Crystal record: NbVW2 (Cmmm)

The starting structure is a calculated one from the Alexandria database (agm003624948).

Our DFT code relaxed the cell in r2SCAN, with our DFT code's soft PAW datasets, plane waves to 500 eV, Gaussian smearing of 0.1 eV. A copy was also relaxed with the hybrid HSE06 (our DFT code).

Computing times, on virtual CPUs of a shared AMD EPYC server
Method | k-points | One run
r2SCAN (our DFT code) | 14×14×4 | 41 s on 1 CPU
r2SCAN+rVV10 (VASP) | 14×14×4 | not given
HSEsol (our DFT code) | 11×11×3 | 42 s on 2 CPUs
HSE06 (our DFT code) | 11×11×3 | 52 s on 2 CPUs
PBEsol+DMFT (w2dynamics) | 16×16×4 | not given
One run is the wall time to compute the 4-atom cell from scratch, at fixed geometry with those k-points, plus any analysis of its bands, orbitals and charges, which differs between methods. DMFT's k-points and times are for primitive cells, which can have fewer atoms, and one run covers its bands and all the iterations of its loop.

The plasma energy is the unscreened one, from the bands' slopes on the Fermi surface, which was sampled on a fine grid of its own, and not on the k-mesh. It is not the plasmon's energy, which is shifted by transitions between bands. Among metals that have been measured, Drude fits to optical data mostly come within 10% of such values for simple and noble metals. They are up to about 40% lower for transition metals and their compounds, and lower still for strongly correlated ones. The mean over directions is a root mean square. Spin-orbit coupling can matter with W: in tests on metals with 5d elements, it lowered the plasma energy by 5% typically and 17% at most. The resistivity is only the part that phonons cause in a perfect, ordered crystal, by the Boltzmann equation with harmonic phonons and no thermal expansion. In tests, half of 74 compounds measured 1.1 to 2 times r2SCAN's value, or 1.2 to 2.1 times PBEsol's, in part from their defects. A quarter measured more, carbides often several times as much, and a few about a third less than was computed. Spin-orbit coupling is left out, and can matter with W: in tests with Ta, W, Re, Ir and Pt, leaving it out put the resistivity 4 to 36% low. The mean over directions is the inverse of the mean conductivity, and is near a polycrystal's value. HSE06 tends to make a metal's bands too wide and its moments too large, so a GGA is often nearer to measurement.

data_NbVW2
_symmetry_space_group_name_H-M 'Cmmm'
_symmetry_Int_Tables_number 65
_cell_length_a 3.158
_cell_length_b 4.51
_cell_length_c 8.807
_cell_angle_alpha 90
_cell_angle_beta 90
_cell_angle_gamma 90
loop_
_atom_site_label
_atom_site_fract_x
_atom_site_fract_y
_atom_site_fract_z
V1 0 0 0.5
Nb1 0 0 0
W1 0 0.5 0.2641

Property | r2SCAN | HSE06
Formation energy (eV/atom) | −0.051 | −0.066
Volume per atom (Å³) | 15.68 | 15.53
Resistivity from phonons at 300 K (mean over directions), in μΩ cm | 8.2 | n/a
Drude plasma energy (mean over directions), in eV | 6.99 | n/a

It has no band gap in r2SCAN, and the states at the Fermi level are mainly V d and W d. It has none in HSEsol or HSE06 either. Dynamical mean-field theory (PBEsol+DMFT in w2dynamics; U = 3 eV and J = 0.48 eV on Nb d; U = 4.9 eV and J = 0.64 eV on V d) describes the paramagnet at 600 K. Such results depend on U and J. The paramagnet is a Fermi liquid. It has a mass enhancement of 1.1 and no large unscreened d moment.

At 0 K, r2SCAN finds no imaginary vibration in a supercell of 200 atoms.